Relaxed structures: ZrTiO4

Biaxial strain was applied to ZrTiO4 in the (001) plane. Positive strain is tensile. Indices refer to the conventional cell of the ordered crystal (C2/m). The atoms and the rest of the lattice relaxed, so that the only stress is the imposed one.

ZrTiO4 (C2/m), -0.5% biaxial strain in the (001) plane, relaxed in PBE (VASP):
{"group": "C2/m", "cell": {"a": 10.933, "b": 3.898, "c": 7.853, "beta": 110.65}, "sites": [["O", "4i", 0.0769, 0, 0.4077], ["O", "4i", 0.0805, 0, 0.9198], ["O", "4i", 0.1522, 0.5, 0.2011], ["O", "4i", 0.1906, 0.5, 0.7166], ["Ti", "4i", 0.1134, 0, 0.1828], ["Zr", "4i", 0.1344, 0, 0.6906]]}

ZrTiO4 (C2/m), -1% biaxial strain in the (001) plane, relaxed in PBE (VASP):
{"group": "C2/m", "cell": {"a": 10.878, "b": 3.879, "c": 7.871, "beta": 110.22}, "sites": [["O", "4i", 0.0768, 0, 0.4067], ["O", "4i", 0.0809, 0, 0.919], ["O", "4i", 0.1518, 0.5, 0.1982], ["O", "4i", 0.1908, 0.5, 0.7134], ["Ti", "4i", 0.1127, 0, 0.181], ["Zr", "4i", 0.1338, 0, 0.6886]]}

ZrTiO4 (C2/m), -1.5% biaxial strain in the (001) plane, relaxed in PBE (VASP):
{"group": "C2/m", "cell": {"a": 10.823, "b": 3.859, "c": 7.888, "beta": 109.7}, "sites": [["O", "4i", 0.0766, 0, 0.4054], ["O", "4i", 0.0812, 0, 0.918], ["O", "4i", 0.1515, 0.5, 0.1949], ["O", "4i", 0.1912, 0.5, 0.7093], ["Ti", "4i", 0.1122, 0, 0.1789], ["Zr", "4i", 0.1332, 0, 0.6864]]}

ZrTiO4 (C2/m), -1.5% biaxial strain in the (001) plane, other dimensions held, relaxed in PBE (VASP):
{"group": "C2/m", "cell": {"a": 10.823, "b": 3.859, "c": 7.818, "beta": 110.74}, "sites": [["O", "4i", 0.0774, 0, 0.4078], ["O", "4i", 0.0823, 0, 0.9206], ["O", "4i", 0.1503, 0.5, 0.1993], ["O", "4i", 0.1907, 0.5, 0.7141], ["Ti", "4i", 0.1126, 0, 0.1822], ["Zr", "4i", 0.1342, 0, 0.6901]]}
